TaNbSe5 (Pm)

This crystal was modelled from TaNbO5 (Pm; itself made from Ta2O5 by substitution) by replacing O by Se.

The geometry is from PBE (VASP, 520 eV cutoff) under symmetry constraints. Values from the machine-learned potential MACE-MPA-0 follow a separate relaxation.

Computing times, on virtual CPUs of a shared server
Method | k-points | One run
PBE (VASP) | 8×8×5 | 2.7 min on 4 CPUs
r2SCAN (VASP) | 8×8×5 | 6.2 min on 6 CPUs
MACE-MPA-0 | n/a | under 1 s on 1 CPU
One run is the wall time to compute the 7-atom cell from scratch, at fixed geometry with those k-points, plus any analysis of its bands, orbitals and charges, which differs between methods.

A machine-learned potential finds that this structure, once disturbed, distorts and gains at least 127 meV per atom. The relaxed crystal lies within 0.1 Å of the higher symmetry Amm2. In a test of crystals so near a higher symmetry, about one in twenty had stopped over 1 meV per atom short of its minimum. The density of states is a broadened average over interpolated bands, and can be 20% or more from the value at the Fermi level itself.

Method | Formation energy (eV/atom) | Volume per atom (Å³) | Density of states at E_F (states/eV per atom)
PBE | −0.398 | 28.78 | 0.62
MACE-MPA-0 | −0.437 | 28.25 | n/a

It has no band gap in PBE, and the states at the Fermi level are mainly Se p.

At 0 K, MACE-MPA-0 finds it unstable, with imaginary vibration at the zone centre (down to 35i cm⁻¹).

The crystal is monoclinic (Pm). Its primitive cell in extended XYZ format, in Å:
7
Lattice="5.1695 0 -0.0396 0 5.011 0 -2.518 0 7.7967" pbc="T T T"
Se 1.341 2.505 6.413
Se 1.311 2.505 1.356
Se -1.244 0 6.515
Se 3.895 0 1.22
Se 1.326 0 3.885
Nb 1.316 0 1.398
Ta 1.334 0 6.362